Relaxed structures: Ca2Pt4CuGe3

One point defect at a time was put into Ca2Pt4CuGe3: Ca vacancy; Cu-on-Ge antisite (4-fold site); Ge vacancy (5-fold site). The perfect cell has 30 atoms. Its lattice was held, and the atoms relaxed.

A neutral Ca vacancy in Ca2Pt4CuGe3 (P-4m2), 30-atom cell, relaxed in r2SCAN:
29
Lattice="4.1645 -4.1645 0 4.1645 8.329 0 0 0 10.5286" pbc="T T T"
Pt 2.094 -2.09 0.005
Pt 4.165 0 0.007
Pt 2.082 2.082 0.008
Pt 6.235 2.09 0.005
Ge 2.047 -0.031 1.44
Ge 2.118 4.195 1.44
Ge 6.247 4.165 1.453
Ca 4.16 -2.08 2.725
Ca 4.169 2.08 2.725
Pt 2.096 0.013 3.849
Pt 6.233 -0.013 3.849
Pt 6.247 4.165 3.861
Cu 6.294 2.077 5.241
Ge 4.163 4.221 5.218
Cu 6.199 6.252 5.241
Ge 4.166 8.273 5.218
Ge 4.165 0 5.265
Cu 2.082 2.082 5.281
Pt 4.132 -2.105 6.669
Pt 4.197 2.105 6.669
Pt 4.165 6.247 6.728
Ca 2.079 0.009 7.8
Ca 2.086 4.155 7.8
Ca 6.247 4.165 7.804
Ge 4.169 -2.075 9.098
Ge 4.16 2.075 9.098
Ge 4.165 6.247 9.139
Pt 4.156 -4.156 10.524
Pt 4.173 4.156 10.524

A neutral Ca vacancy in Ca2Pt4CuGe3 (P-4m2), 30-atom cell, relaxed in PBEsol:
29
Lattice="4.1111 -4.1111 0 4.1111 8.2223 0 0 0 10.6106" pbc="T T T"
Pt 4.111 0 0.015
Pt 2.056 2.056 0.017
Ge 2.013 -0.04 1.469
Ge 6.167 4.111 1.482
Ge 2.098 4.151 1.469
Ca 4.11 -2.051 2.753
Ca 4.112 2.051 2.753
Pt 2.069 0.009 3.866
Pt 6.153 -0.009 3.866
Pt 6.167 4.111 3.88
Ge 4.111 0 5.311
Cu 2.056 2.056 5.318
Cu 6.203 2.052 5.288
Ge 4.109 4.166 5.259
Cu 6.131 6.17 5.288
Ge 4.114 8.168 5.259
Pt 4.086 -2.081 6.736
Pt 4.137 2.081 6.736
Pt 4.111 6.167 6.785
Ca 2.053 0.007 7.853
Ca 2.058 4.104 7.853
Ca 6.167 4.111 7.859
Ge 4.12 -2.046 9.153
Ge 4.102 2.046 9.153
Ge 4.111 6.167 9.185
Pt 4.102 -4.103 10.602
Pt 2.066 -2.064 10.609
Pt 6.156 2.064 10.609
Pt 4.12 4.103 10.602

A neutral Cu-on-Ge antisite (4-fold site) in Ca2Pt4CuGe3 (P-4m2), 30-atom cell, relaxed in r2SCAN:
{"group": "C222", "cell": {"a": 5.89, "b": 17.669, "c": 10.529}, "sites": [["Ca", "4k", 0.25, 0.25, 0.2625], ["Ca", "8l", 0.247, 0.0828, 0.742], ["Cu", "2c", 0, 0.5, 0.5], ["Cu", "2d", 0, 0, 0.5], ["Cu", "4h", 0, 0.1579, 0.5], ["Ge", "4h", 0, 0.3371, 0.5], ["Ge", "4k", 0.25, 0.25, 0.8593], ["Ge", "8l", 0.2499, 0.4155, 0.1319], ["Pt", "2a", 0, 0, 0], ["Pt", "2b", 0, 0.5, 0], ["Pt", "4g", 0, 0.1682, 0], ["Pt", "4g", 0, 0.3317, 0], ["Pt", "4k", 0.25, 0.25, 0.6264], ["Pt", "8l", 0.2427, 0.4175, 0.3585]]}

A neutral Cu-on-Ge antisite (4-fold site) in Ca2Pt4CuGe3 (P-4m2), 30-atom cell, relaxed in PBEsol:
{"group": "C222", "cell": {"a": 5.814, "b": 17.442, "c": 10.611}, "sites": [["Ca", "4k", 0.25, 0.25, 0.2629], ["Ca", "8l", 0.2467, 0.0826, 0.7405], ["Cu", "2c", 0, 0.5, 0.5], ["Cu", "2d", 0, 0, 0.5], ["Cu", "4h", 0, 0.1582, 0.5], ["Ge", "4h", 0, 0.3372, 0.5], ["Ge", "4k", 0.25, 0.25, 0.8581], ["Ge", "8l", 0.2498, 0.4158, 0.1341], ["Pt", "2a", 0, 0, 0], ["Pt", "2b", 0, 0.5, 0], ["Pt", "4g", 0, 0.1679, 0], ["Pt", "4g", 0, 0.332, 0], ["Pt", "4k", 0.25, 0.25, 0.6281], ["Pt", "8l", 0.2436, 0.4176, 0.3581]]}

A neutral Ge vacancy (5-fold site) in Ca2Pt4CuGe3 (P-4m2), 30-atom cell, relaxed in r2SCAN:
29
Lattice="4.1645 -4.1645 0 4.1645 8.329 0 0 0 10.5286" pbc="T T T"
Ge 6.247 4.165 1.298
Ge 2.061 -0.008 1.357
Ge 2.103 4.173 1.357
Ca 4.165 6.247 2.595
Ca 4.145 -2.1 2.654
Ca 4.184 2.1 2.654
Pt 2.067 -0.095 3.836
Pt 6.262 0.095 3.836
Pt 6.247 4.165 3.806
Ge 4.165 0 5.228
Cu 2.082 2.082 5.223
Ge 8.305 4.128 5.246
Ge 4.188 4.201 5.246
Cu 6.924 2.08 5.596
Cu 5.569 6.249 5.596
Pt 4.024 -2.109 6.557
Pt 4.305 2.109 6.557
Ca 2.063 0.037 7.759
Ca 2.101 4.128 7.759
Ca 6.247 4.165 7.848
Pt 4.165 6.247 7.97
Ge 4.113 -2.101 9.031
Ge 4.216 2.101 9.031
Pt 2.082 2.082 10.438
Pt 6.356 2.079 10.366
Pt 4.164 4.254 10.362
Pt 6.137 6.25 10.366
Pt 4.165 8.24 10.362
Pt 4.165 0 10.496

A neutral Ge vacancy (5-fold site) in Ca2Pt4CuGe3 (P-4m2), 30-atom cell, relaxed in PBEsol:
29
Lattice="4.1111 -4.1111 0 4.1111 8.2223 0 0 0 10.6106" pbc="T T T"
Ge 6.167 4.111 1.314
Ge 2.028 -0.022 1.375
Ge 2.083 4.133 1.375
Ca 4.111 6.167 2.629
Ca 4.108 -2.072 2.671
Ca 4.114 2.072 2.671
Pt 6.167 4.111 3.824
Pt 2.034 -0.11 3.852
Pt 6.189 0.11 3.852
Ge 4.111 0 5.251
Cu 2.056 2.056 5.26
Ge 4.138 4.137 5.294
Ge 8.196 4.085 5.294
Cu 6.829 2.053 5.665
Cu 5.505 6.169 5.665
Pt 3.964 -2.066 6.617
Pt 4.258 2.066 6.617
Ca 2.029 0.042 7.818
Ca 2.082 4.069 7.818
Ca 6.167 4.111 7.914
Pt 4.111 6.167 8.077
Ge 4.062 -2.067 9.082
Ge 4.161 2.067 9.082
Pt 6.275 2.053 10.431
Pt 4.112 4.196 10.425
Pt 6.059 6.169 10.431
Pt 4.111 8.137 10.425
Pt 2.056 2.056 10.529
Pt 4.111 0 10.573
